Relaxed structures: Ru2CoCuAl2

Films of Ru2CoCuAl2 were cut with (110) or (101) faces. Each has the bulk's composition, and bare surfaces. Indices refer to the conventional cell of the ordered crystal (P4/mmm). The in-plane lattice was held at the bulk's, and all atoms relaxed.

Ru2CoCuAl2 (P4/mmm), relaxed in r2SCAN:
{"group": "P4/mmm", "cell": {"a": 2.896, "c": 8.903}, "sites": [["Al", "2g", 0, 0, 0.343], ["Co", "1d", 0.5, 0.5, 0.5], ["Cu", "1a", 0, 0, 0], ["Ru", "2h", 0.5, 0.5, 0.1735]]}

Ru2CoCuAl2 (P4/mmm), relaxed in r2SCAN+rVV10:
{"group": "P4/mmm", "cell": {"a": 2.89, "c": 8.876}, "sites": [["Al", "2g", 0, 0, 0.343], ["Co", "1d", 0.5, 0.5, 0.5], ["Cu", "1a", 0, 0, 0], ["Ru", "2h", 0.5, 0.5, 0.173]]}

The (110) surface of Ru2CoCuAl2 (P4/mmm), 8.2 Å film, relaxed in r2SCAN:
24
Lattice="8.9032 0 0 0 4.0958 0 0 0 19.1371" pbc="T T F"
Al 3.081 2.048 6.345
Al 5.822 2.048 6.345
Cu 0 2.048 6.357
Co 4.452 0 6.631
Ru 1.567 0 6.682
Ru 7.337 0 6.682
Ru 1.567 2.048 8.363
Ru 7.337 2.048 8.363
Co 4.452 2.048 8.492
Al 3.069 0 8.643
Al 5.834 0 8.643
Cu 0 0 8.709
Cu 0 2.048 10.428
Al 3.069 2.048 10.494
Al 5.834 2.048 10.494
Co 4.452 0 10.645
Ru 1.567 0 10.774
Ru 7.337 0 10.774
Ru 1.567 2.048 12.455
Co 4.452 2.048 12.506
Ru 7.337 2.048 12.455
Cu 0 0 12.78
Al 3.081 0 12.793
Al 5.822 0 12.793

The (110) surface of Ru2CoCuAl2 (P4/mmm), 8.2 Å film, relaxed in r2SCAN+rVV10:
24
Lattice="8.8764 0 0 0 4.0864 0 0 0 19.1371" pbc="T T F"
Al 3.068 2.043 6.341
Al 5.808 2.043 6.341
Cu 0 2.043 6.36
Co 4.438 0 6.636
Ru 1.555 0 6.686
Ru 7.322 0 6.686
Ru 1.558 2.043 8.368
Ru 7.318 2.043 8.368
Co 4.438 2.043 8.491
Al 3.06 0 8.645
Al 5.816 0 8.645
Cu 0 0 8.711
Cu 0 2.043 10.426
Al 3.06 2.043 10.492
Al 5.816 2.043 10.492
Co 4.438 0 10.646
Ru 1.558 0 10.769
Ru 7.318 0 10.769
Ru 1.555 2.043 12.451
Co 4.438 2.043 12.501
Ru 7.322 2.043 12.451
Cu 0 0 12.777
Al 3.068 0 12.796
Al 5.808 0 12.796

The (101) surface of Ru2CoCuAl2 (P4/mmm), 8.3 Å film, relaxed in r2SCAN:
18
Lattice="9.3624 0 0 0 2.8962 0 0 0 20.3857" pbc="T T F"
Al 5.478 0 6.703
Ru 0.989 1.448 6.821
Cu 8.23 0 7.004
Co 3.828 1.448 7.581
Al 2.143 0 8.433
Ru 6.614 1.448 8.356
Ru 0.008 1.448 8.997
Al 4.772 0 9.397
Cu 7.557 0 10.193
Co 2.875 1.448 10.193
Al 0.979 0 10.989
Ru 5.743 1.448 11.389
Al 3.608 0 11.953
Ru 8.499 1.448 12.029
Co 1.923 1.448 12.805
Cu 6.883 0 13.381
Ru 4.762 1.448 13.565
Al 0.272 0 13.683

The (101) surface of Ru2CoCuAl2 (P4/mmm), 8.3 Å film, relaxed in PBEsol:
18
Lattice="9.3162 0 0 0 2.8931 0 0 0 20.3857" pbc="T T F"
Al 5.462 0 6.694
Ru 1 1.447 6.807
Cu 8.201 0 6.983
Co 3.819 1.447 7.591
Al 2.127 0 8.438
Ru 6.6 1.447 8.359
Ru 9.286 1.447 8.969
Al 4.764 0 9.417
Cu 7.519 0 10.193
Co 2.861 1.447 10.193
Al 0.958 0 10.968
Ru 5.753 1.447 11.417
Al 3.596 0 11.947
Ru 8.438 1.447 12.026
Co 1.904 1.447 12.795
Cu 6.838 0 13.403
Ru 4.722 1.447 13.579
Al 0.261 0 13.691

The (101) surface of Ru2CoCuAl2 (P4/mmm), 8.3 Å film, relaxed in r2SCAN+rVV10:
18
Lattice="9.3349 0 0 0 2.8895 0 0 0 20.3857" pbc="T T F"
Al 5.466 0 6.699
Ru 0.995 1.445 6.819
Cu 8.213 0 7.013
Co 3.815 1.445 7.583
Al 2.133 0 8.439
Ru 6.597 1.445 8.362
Ru 0.005 1.445 8.999
Al 4.758 0 9.397
Cu 7.534 0 10.193
Co 2.867 1.445 10.193
Al 0.976 0 10.988
Ru 5.729 1.445 11.386
Al 3.601 0 11.947
Ru 8.472 1.445 12.024
Co 1.919 1.445 12.803
Cu 6.856 0 13.373
Ru 4.739 1.445 13.566
Al 0.268 0 13.686
